Relaxed structures: Cd4MgHgSe4Te2

Hydrostatic pressure was applied to Cd4MgHgSe4Te2. The atoms and the lattice relaxed at each pressure.

Cd4MgHgSe4Te2 (Pmm2), relaxed in HSE06 (our DFT code):
{"group": "Pmm2", "cell": {"a": 4.437, "b": 4.443, "c": 18.685}, "sites": [["Cd", "1a", 0, 0, 0.3353], ["Cd", "1a", 0, 0, 0.9899], ["Cd", "1d", 0.5, 0.5, 0.4952], ["Cd", "1d", 0.5, 0.5, 0.8298], ["Hg", "1d", 0.5, 0.5, 0.174], ["Mg", "1a", 0, 0, 0.6762], ["Se", "1b", 0, 0.5, 0.2556], ["Se", "1b", 0, 0.5, 0.9097], ["Se", "1c", 0.5, 0, 0.415], ["Se", "1c", 0.5, 0, 0.7496], ["Te", "1b", 0, 0.5, 0.5876], ["Te", "1c", 0.5, 0, 0.0821]]}

Cd4MgHgSe4Te2 (Pmm2), relaxed in PBEsol (our DFT code):
{"group": "Pmm2", "cell": {"a": 4.404, "b": 4.405, "c": 18.487}, "sites": [["Cd", "1a", 0, 0, 0.0101], ["Cd", "1a", 0, 0, 0.6647], ["Cd", "1d", 0.5, 0.5, 0.1695], ["Cd", "1d", 0.5, 0.5, 0.5055], ["Hg", "1d", 0.5, 0.5, 0.8257], ["Mg", "1a", 0, 0, 0.3236], ["Se", "1b", 0, 0.5, 0.2494], ["Se", "1b", 0, 0.5, 0.5855], ["Se", "1c", 0.5, 0, 0.0901], ["Se", "1c", 0.5, 0, 0.7441], ["Te", "1b", 0, 0.5, 0.9182], ["Te", "1c", 0.5, 0, 0.4135]]}

Cd4MgHgSe4Te2 (Pmm2), relaxed in r2SCAN (our DFT code):
{"group": "Pmm2", "cell": {"a": 4.437, "b": 4.442, "c": 18.636}, "sites": [["Cd", "1a", 0, 0, 0.3356], ["Cd", "1a", 0, 0, 0.9894], ["Cd", "1d", 0.5, 0.5, 0.4951], ["Cd", "1d", 0.5, 0.5, 0.8297], ["Hg", "1d", 0.5, 0.5, 0.1743], ["Mg", "1a", 0, 0, 0.6764], ["Se", "1b", 0, 0.5, 0.2563], ["Se", "1b", 0, 0.5, 0.9093], ["Se", "1c", 0.5, 0, 0.415], ["Se", "1c", 0.5, 0, 0.7496], ["Te", "1b", 0, 0.5, 0.5876], ["Te", "1c", 0.5, 0, 0.0816]]}

Cd4MgHgSe4Te2 (Pmm2), relaxed in LDA (VASP):
{"group": "Pmm2", "cell": {"a": 4.364, "b": 4.367, "c": 18.297}, "sites": [["Cd", "1a", 0, 0, 0.0102], ["Cd", "1a", 0, 0, 0.6645], ["Cd", "1d", 0.5, 0.5, 0.1697], ["Cd", "1d", 0.5, 0.5, 0.5053], ["Hg", "1d", 0.5, 0.5, 0.8257], ["Mg", "1a", 0, 0, 0.3234], ["Se", "1b", 0, 0.5, 0.2497], ["Se", "1b", 0, 0.5, 0.5853], ["Se", "1c", 0.5, 0, 0.0903], ["Se", "1c", 0.5, 0, 0.7439], ["Te", "1b", 0, 0.5, 0.9185], ["Te", "1c", 0.5, 0, 0.4135]]}

Cd4MgHgSe4Te2 (Pmm2), relaxed in r2SCAN+rVV10 (our DFT code):
{"group": "Pmm2", "cell": {"a": 4.416, "b": 4.42, "c": 18.514}, "sites": [["Cd", "1a", 0, 0, 0.3354], ["Cd", "1a", 0, 0, 0.9895], ["Cd", "1d", 0.5, 0.5, 0.4948], ["Cd", "1d", 0.5, 0.5, 0.8299], ["Hg", "1d", 0.5, 0.5, 0.1744], ["Mg", "1a", 0, 0, 0.6765], ["Se", "1b", 0, 0.5, 0.2563], ["Se", "1b", 0, 0.5, 0.9095], ["Se", "1c", 0.5, 0, 0.4148], ["Se", "1c", 0.5, 0, 0.7497], ["Te", "1b", 0, 0.5, 0.5874], ["Te", "1c", 0.5, 0, 0.0818]]}

Cd4MgHgSe4Te2 (Pmm2), relaxed in r2SCAN0+SOC (our DFT code):
{"group": "Pmm2", "cell": {"a": 4.408, "b": 4.415, "c": 18.576}, "sites": [["Cd", "1a", 0, 0, 0.3345], ["Cd", "1a", 0, 0, 0.9905], ["Cd", "1d", 0.5, 0.5, 0.4945], ["Cd", "1d", 0.5, 0.5, 0.8303], ["Hg", "1d", 0.5, 0.5, 0.1741], ["Mg", "1a", 0, 0, 0.6763], ["Se", "1b", 0, 0.5, 0.255], ["Se", "1b", 0, 0.5, 0.9102], ["Se", "1c", 0.5, 0, 0.4143], ["Se", "1c", 0.5, 0, 0.7501], ["Te", "1b", 0, 0.5, 0.5872], ["Te", "1c", 0.5, 0, 0.0829]]}

Cd4MgHgSe4Te2 (Pmm2), relaxed in optB88-vdW (CP2K):
{"group": "Pmm2", "cell": {"a": 4.499, "b": 4.507, "c": 18.917}, "sites": [["Cd", "1a", 0, 0, 0.3366], ["Cd", "1a", 0, 0, 0.9887], ["Cd", "1d", 0.5, 0.5, 0.4958], ["Cd", "1d", 0.5, 0.5, 0.8287], ["Hg", "1d", 0.5, 0.5, 0.175], ["Mg", "1a", 0, 0, 0.6754], ["Se", "1b", 0, 0.5, 0.2575], ["Se", "1b", 0, 0.5, 0.9086], ["Se", "1c", 0.5, 0, 0.4161], ["Se", "1c", 0.5, 0, 0.7484], ["Te", "1b", 0, 0.5, 0.5882], ["Te", "1c", 0.5, 0, 0.0812]]}

Cd4MgHgSe4Te2 (Pmm2), at 1.5 GPa, relaxed in HSE06 (our DFT code):
{"group": "Pmm2", "cell": {"a": 4.396, "b": 4.4, "c": 18.47}, "sites": [["Cd", "1a", 0, 0, 0.3354], ["Cd", "1a", 0, 0, 0.9896], ["Cd", "1d", 0.5, 0.5, 0.4954], ["Cd", "1d", 0.5, 0.5, 0.8295], ["Hg", "1d", 0.5, 0.5, 0.1742], ["Mg", "1a", 0, 0, 0.6764], ["Se", "1b", 0, 0.5, 0.2558], ["Se", "1b", 0, 0.5, 0.9094], ["Se", "1c", 0.5, 0, 0.4152], ["Se", "1c", 0.5, 0, 0.7493], ["Te", "1b", 0, 0.5, 0.5879], ["Te", "1c", 0.5, 0, 0.0819]]}

Cd4MgHgSe4Te2 (Pmm2), at 1.5 GPa, relaxed in PBEsol (our DFT code):
{"group": "Pmm2", "cell": {"a": 4.364, "b": 4.367, "c": 18.269}, "sites": [["Cd", "1a", 0, 0, 0.0104], ["Cd", "1a", 0, 0, 0.6645], ["Cd", "1d", 0.5, 0.5, 0.1699], ["Cd", "1d", 0.5, 0.5, 0.5053], ["Hg", "1d", 0.5, 0.5, 0.8255], ["Mg", "1a", 0, 0, 0.3234], ["Se", "1b", 0, 0.5, 0.2498], ["Se", "1b", 0, 0.5, 0.5853], ["Se", "1c", 0.5, 0, 0.0904], ["Se", "1c", 0.5, 0, 0.7439], ["Te", "1b", 0, 0.5, 0.9184], ["Te", "1c", 0.5, 0, 0.4131]]}

Cd4MgHgSe4Te2 (Pmm2), at 1.5 GPa, relaxed in r2SCAN (our DFT code):
{"group": "Pmm2", "cell": {"a": 4.398, "b": 4.402, "c": 18.416}, "sites": [["Cd", "1a", 0, 0, 0.3357], ["Cd", "1a", 0, 0, 0.9891], ["Cd", "1d", 0.5, 0.5, 0.4952], ["Cd", "1d", 0.5, 0.5, 0.8294], ["Hg", "1d", 0.5, 0.5, 0.1745], ["Mg", "1a", 0, 0, 0.6766], ["Se", "1b", 0, 0.5, 0.2565], ["Se", "1b", 0, 0.5, 0.909], ["Se", "1c", 0.5, 0, 0.4152], ["Se", "1c", 0.5, 0, 0.7493], ["Te", "1b", 0, 0.5, 0.588], ["Te", "1c", 0.5, 0, 0.0815]]}

Cd4MgHgSe4Te2 (Pmm2), at 1.5 GPa, relaxed in r2SCAN0+SOC (our DFT code):
{"group": "Pmm2", "cell": {"a": 4.37, "b": 4.376, "c": 18.378}, "sites": [["Cd", "1a", 0, 0, 0.3347], ["Cd", "1a", 0, 0, 0.9901], ["Cd", "1d", 0.5, 0.5, 0.4947], ["Cd", "1d", 0.5, 0.5, 0.83], ["Hg", "1d", 0.5, 0.5, 0.1743], ["Mg", "1a", 0, 0, 0.6765], ["Se", "1b", 0, 0.5, 0.2552], ["Se", "1b", 0, 0.5, 0.9099], ["Se", "1c", 0.5, 0, 0.4145], ["Se", "1c", 0.5, 0, 0.7498], ["Te", "1b", 0, 0.5, 0.5876], ["Te", "1c", 0.5, 0, 0.0827]]}

Cd4MgHgSe4Te2 (Pmm2), at 1.5 GPa, relaxed in optB88-vdW (CP2K):
{"group": "Pmm2", "cell": {"a": 4.456, "b": 4.46, "c": 18.662}, "sites": [["Cd", "1a", 0, 0, 0.3366], ["Cd", "1a", 0, 0, 0.9883], ["Cd", "1d", 0.5, 0.5, 0.496], ["Cd", "1d", 0.5, 0.5, 0.8286], ["Hg", "1d", 0.5, 0.5, 0.1749], ["Mg", "1a", 0, 0, 0.6761], ["Se", "1b", 0, 0.5, 0.2573], ["Se", "1b", 0, 0.5, 0.9082], ["Se", "1c", 0.5, 0, 0.4161], ["Se", "1c", 0.5, 0, 0.7483], ["Te", "1b", 0, 0.5, 0.5887], ["Te", "1c", 0.5, 0, 0.0808]]}

Cd4MgHgSe4Te2 (Pmm2), at 3 GPa, relaxed in HSE06 (our DFT code):
{"group": "Pmm2", "cell": {"a": 4.361, "b": 4.365, "c": 18.272}, "sites": [["Cd", "1a", 0, 0, 0.3356], ["Cd", "1a", 0, 0, 0.9893], ["Cd", "1d", 0.5, 0.5, 0.4955], ["Cd", "1d", 0.5, 0.5, 0.8292], ["Hg", "1d", 0.5, 0.5, 0.1743], ["Mg", "1a", 0, 0, 0.6766], ["Se", "1b", 0, 0.5, 0.256], ["Se", "1b", 0, 0.5, 0.9091], ["Se", "1c", 0.5, 0, 0.4153], ["Se", "1c", 0.5, 0, 0.749], ["Te", "1b", 0, 0.5, 0.5882], ["Te", "1c", 0.5, 0, 0.0818]]}

Cd4MgHgSe4Te2 (Pmm2), at 3 GPa, relaxed in PBEsol (our DFT code):
{"group": "Pmm2", "cell": {"a": 4.33, "b": 4.335, "c": 18.062}, "sites": [["Cd", "1a", 0, 0, 0.0108], ["Cd", "1a", 0, 0, 0.6643], ["Cd", "1d", 0.5, 0.5, 0.1702], ["Cd", "1d", 0.5, 0.5, 0.5051], ["Hg", "1d", 0.5, 0.5, 0.8254], ["Mg", "1a", 0, 0, 0.3231], ["Se", "1b", 0, 0.5, 0.2502], ["Se", "1b", 0, 0.5, 0.5851], ["Se", "1c", 0.5, 0, 0.0908], ["Se", "1c", 0.5, 0, 0.7437], ["Te", "1b", 0, 0.5, 0.9186], ["Te", "1c", 0.5, 0, 0.4128]]}

Cd4MgHgSe4Te2 (Pmm2), at 3 GPa, relaxed in r2SCAN (our DFT code):
{"group": "Pmm2", "cell": {"a": 4.365, "b": 4.368, "c": 18.209}, "sites": [["Cd", "1a", 0, 0, 0.3359], ["Cd", "1a", 0, 0, 0.9888], ["Cd", "1d", 0.5, 0.5, 0.4954], ["Cd", "1d", 0.5, 0.5, 0.8291], ["Hg", "1d", 0.5, 0.5, 0.1746], ["Mg", "1a", 0, 0, 0.6768], ["Se", "1b", 0, 0.5, 0.2566], ["Se", "1b", 0, 0.5, 0.9088], ["Se", "1c", 0.5, 0, 0.4153], ["Se", "1c", 0.5, 0, 0.749], ["Te", "1b", 0, 0.5, 0.5883], ["Te", "1c", 0.5, 0, 0.0814]]}

Cd4MgHgSe4Te2 (Pmm2), at 3 GPa, relaxed in r2SCAN0+SOC (our DFT code):
{"group": "Pmm2", "cell": {"a": 4.337, "b": 4.343, "c": 18.194}, "sites": [["Cd", "1a", 0, 0, 0.3349], ["Cd", "1a", 0, 0, 0.9898], ["Cd", "1d", 0.5, 0.5, 0.4948], ["Cd", "1d", 0.5, 0.5, 0.8297], ["Hg", "1d", 0.5, 0.5, 0.1744], ["Mg", "1a", 0, 0, 0.6766], ["Se", "1b", 0, 0.5, 0.2554], ["Se", "1b", 0, 0.5, 0.9097], ["Se", "1c", 0.5, 0, 0.4147], ["Se", "1c", 0.5, 0, 0.7495], ["Te", "1b", 0, 0.5, 0.5879], ["Te", "1c", 0.5, 0, 0.0826]]}

Cd4MgHgSe4Te2 (Pmm2), at 3 GPa, relaxed in optB88-vdW (CP2K):
{"group": "Pmm2", "cell": {"a": 4.418, "b": 4.422, "c": 18.436}, "sites": [["Cd", "1a", 0, 0, 0.3366], ["Cd", "1a", 0, 0, 0.9881], ["Cd", "1d", 0.5, 0.5, 0.496], ["Cd", "1d", 0.5, 0.5, 0.8284], ["Hg", "1d", 0.5, 0.5, 0.1751], ["Mg", "1a", 0, 0, 0.6762], ["Se", "1b", 0, 0.5, 0.2575], ["Se", "1b", 0, 0.5, 0.9081], ["Se", "1c", 0.5, 0, 0.4162], ["Se", "1c", 0.5, 0, 0.7481], ["Te", "1b", 0, 0.5, 0.589], ["Te", "1c", 0.5, 0, 0.0808]]}

Cd4MgHgSe4Te2 (Pmm2), at 4.5 GPa, relaxed in HSE06 (our DFT code):
{"group": "Pmm2", "cell": {"a": 4.332, "b": 4.334, "c": 18.082}, "sites": [["Cd", "1a", 0, 0, 0.3358], ["Cd", "1a", 0, 0, 0.989], ["Cd", "1d", 0.5, 0.5, 0.4956], ["Cd", "1d", 0.5, 0.5, 0.829], ["Hg", "1d", 0.5, 0.5, 0.1745], ["Mg", "1a", 0, 0, 0.6768], ["Se", "1b", 0, 0.5, 0.2561], ["Se", "1b", 0, 0.5, 0.9088], ["Se", "1c", 0.5, 0, 0.4155], ["Se", "1c", 0.5, 0, 0.7488], ["Te", "1b", 0, 0.5, 0.5885], ["Te", "1c", 0.5, 0, 0.0816]]}

Cd4MgHgSe4Te2 (Pmm2), at 4.5 GPa, relaxed in PBEsol (our DFT code):
{"group": "Pmm2", "cell": {"a": 4.303, "b": 4.31, "c": 17.856}, "sites": [["Cd", "1a", 0, 0, 0.0111], ["Cd", "1a", 0, 0, 0.6641], ["Cd", "1d", 0.5, 0.5, 0.1705], ["Cd", "1d", 0.5, 0.5, 0.5049], ["Hg", "1d", 0.5, 0.5, 0.8252], ["Mg", "1a", 0, 0, 0.3229], ["Se", "1b", 0, 0.5, 0.2506], ["Se", "1b", 0, 0.5, 0.5849], ["Se", "1c", 0.5, 0, 0.0911], ["Se", "1c", 0.5, 0, 0.7435], ["Te", "1b", 0, 0.5, 0.9188], ["Te", "1c", 0.5, 0, 0.4124]]}

Cd4MgHgSe4Te2 (Pmm2), at 4.5 GPa, relaxed in r2SCAN (our DFT code):
{"group": "Pmm2", "cell": {"a": 4.338, "b": 4.339, "c": 18.006}, "sites": [["Cd", "1a", 0, 0, 0.3361], ["Cd", "1a", 0, 0, 0.9886], ["Cd", "1d", 0.5, 0.5, 0.4955], ["Cd", "1d", 0.5, 0.5, 0.8288], ["Hg", "1d", 0.5, 0.5, 0.1747], ["Mg", "1a", 0, 0, 0.677], ["Se", "1b", 0, 0.5, 0.2568], ["Se", "1b", 0, 0.5, 0.9085], ["Se", "1c", 0.5, 0, 0.4155], ["Se", "1c", 0.5, 0, 0.7487], ["Te", "1b", 0, 0.5, 0.5886], ["Te", "1c", 0.5, 0, 0.0813]]}

Cd4MgHgSe4Te2 (Pmm2), at 4.5 GPa, relaxed in r2SCAN0+SOC (our DFT code):
{"group": "Pmm2", "cell": {"a": 4.309, "b": 4.315, "c": 18.017}, "sites": [["Cd", "1a", 0, 0, 0.3351], ["Cd", "1a", 0, 0, 0.9895], ["Cd", "1d", 0.5, 0.5, 0.495], ["Cd", "1d", 0.5, 0.5, 0.8294], ["Hg", "1d", 0.5, 0.5, 0.1745], ["Mg", "1a", 0, 0, 0.6768], ["Se", "1b", 0, 0.5, 0.2555], ["Se", "1b", 0, 0.5, 0.9094], ["Se", "1c", 0.5, 0, 0.4148], ["Se", "1c", 0.5, 0, 0.7492], ["Te", "1b", 0, 0.5, 0.5882], ["Te", "1c", 0.5, 0, 0.0824]]}

Cd4MgHgSe4Te2 (Pmm2), at 6 GPa, relaxed in HSE06 (our DFT code):
{"group": "Pmm2", "cell": {"a": 4.308, "b": 4.308, "c": 17.892}, "sites": [["Cd", "1a", 0, 0, 0.336], ["Cd", "1a", 0, 0, 0.9887], ["Cd", "1d", 0.5, 0.5, 0.4958], ["Cd", "1d", 0.5, 0.5, 0.8287], ["Hg", "1d", 0.5, 0.5, 0.1746], ["Mg", "1a", 0, 0, 0.677], ["Se", "1b", 0, 0.5, 0.2563], ["Se", "1b", 0, 0.5, 0.9085], ["Se", "1c", 0.5, 0, 0.4156], ["Se", "1c", 0.5, 0, 0.7485], ["Te", "1b", 0, 0.5, 0.5888], ["Te", "1c", 0.5, 0, 0.0815]]}

Cd4MgHgSe4Te2 (Pmm2), at 6 GPa, relaxed in PBEsol (our DFT code):
{"group": "Pmm2", "cell": {"a": 4.282, "b": 4.292, "c": 17.632}, "sites": [["Cd", "1a", 0, 0, 0.0114], ["Cd", "1a", 0, 0, 0.6638], ["Cd", "1d", 0.5, 0.5, 0.1708], ["Cd", "1d", 0.5, 0.5, 0.5047], ["Hg", "1d", 0.5, 0.5, 0.825], ["Mg", "1a", 0, 0, 0.3226], ["Se", "1b", 0, 0.5, 0.251], ["Se", "1b", 0, 0.5, 0.5848], ["Se", "1c", 0.5, 0, 0.0915], ["Se", "1c", 0.5, 0, 0.7433], ["Te", "1b", 0, 0.5, 0.919], ["Te", "1c", 0.5, 0, 0.412]]}

Cd4MgHgSe4Te2 (Pmm2), at 6 GPa, relaxed in r2SCAN (our DFT code):
{"group": "Pmm2", "cell": {"a": 4.317, "b": 4.317, "c": 17.79}, "sites": [["Cd", "1a", 0, 0, 0.3362], ["Cd", "1a", 0, 0, 0.9883], ["Cd", "1d", 0.5, 0.5, 0.4956], ["Cd", "1d", 0.5, 0.5, 0.8286], ["Hg", "1d", 0.5, 0.5, 0.1749], ["Mg", "1a", 0, 0, 0.6773], ["Se", "1b", 0, 0.5, 0.2569], ["Se", "1b", 0, 0.5, 0.9082], ["Se", "1c", 0.5, 0, 0.4156], ["Se", "1c", 0.5, 0, 0.7484], ["Te", "1b", 0, 0.5, 0.5889], ["Te", "1c", 0.5, 0, 0.0811]]}

Cd4MgHgSe4Te2 (Pmm2), at 6 GPa, relaxed in LDA (VASP):
{"group": "Pmm2", "cell": {"a": 4.252, "b": 4.266, "c": 17.512}, "sites": [["Cd", "1a", 0, 0, 0.0116], ["Cd", "1a", 0, 0, 0.6636], ["Cd", "1d", 0.5, 0.5, 0.171], ["Cd", "1d", 0.5, 0.5, 0.5043], ["Hg", "1d", 0.5, 0.5, 0.8251], ["Mg", "1a", 0, 0, 0.3225], ["Se", "1b", 0, 0.5, 0.2513], ["Se", "1b", 0, 0.5, 0.5846], ["Se", "1c", 0.5, 0, 0.0917], ["Se", "1c", 0.5, 0, 0.7432], ["Te", "1b", 0, 0.5, 0.9193], ["Te", "1c", 0.5, 0, 0.4118]]}

Cd4MgHgSe4Te2 (Pmm2), at 6 GPa, relaxed in r2SCAN+rVV10 (our DFT code):
{"group": "Pmm2", "cell": {"a": 4.311, "b": 4.312, "c": 17.613}, "sites": [["Cd", "1a", 0, 0, 0.0118], ["Cd", "1a", 0, 0, 0.6638], ["Cd", "1d", 0.5, 0.5, 0.1713], ["Cd", "1d", 0.5, 0.5, 0.5046], ["Hg", "1d", 0.5, 0.5, 0.8249], ["Mg", "1a", 0, 0, 0.3225], ["Se", "1b", 0, 0.5, 0.2516], ["Se", "1b", 0, 0.5, 0.5847], ["Se", "1c", 0.5, 0, 0.0918], ["Se", "1c", 0.5, 0, 0.743], ["Te", "1b", 0, 0.5, 0.9188], ["Te", "1c", 0.5, 0, 0.4112]]}

Cd4MgHgSe4Te2 (Pmm2), at 6 GPa, relaxed in r2SCAN0+SOC (our DFT code):
{"group": "Pmm2", "cell": {"a": 4.286, "b": 4.291, "c": 17.84}, "sites": [["Cd", "1a", 0, 0, 0.3353], ["Cd", "1a", 0, 0, 0.9892], ["Cd", "1d", 0.5, 0.5, 0.4952], ["Cd", "1d", 0.5, 0.5, 0.8291], ["Hg", "1d", 0.5, 0.5, 0.1747], ["Mg", "1a", 0, 0, 0.677], ["Se", "1b", 0, 0.5, 0.2557], ["Se", "1b", 0, 0.5, 0.9091], ["Se", "1c", 0.5, 0, 0.415], ["Se", "1c", 0.5, 0, 0.7489], ["Te", "1b", 0, 0.5, 0.5885], ["Te", "1c", 0.5, 0, 0.0823]]}

Cd4MgHgSe4Te2 (Pmm2), at 6 GPa, relaxed in optB88-vdW (CP2K):
{"group": "Pmm2", "cell": {"a": 4.362, "b": 4.38, "c": 17.937}, "sites": [["Cd", "1a", 0, 0, 0.3375], ["Cd", "1a", 0, 0, 0.9879], ["Cd", "1d", 0.5, 0.5, 0.4958], ["Cd", "1d", 0.5, 0.5, 0.8273], ["Hg", "1d", 0.5, 0.5, 0.1762], ["Mg", "1a", 0, 0, 0.6746], ["Se", "1b", 0, 0.5, 0.2589], ["Se", "1b", 0, 0.5, 0.9078], ["Se", "1c", 0.5, 0, 0.4168], ["Se", "1c", 0.5, 0, 0.7467], ["Te", "1b", 0, 0.5, 0.589], ["Te", "1c", 0.5, 0, 0.0815]]}
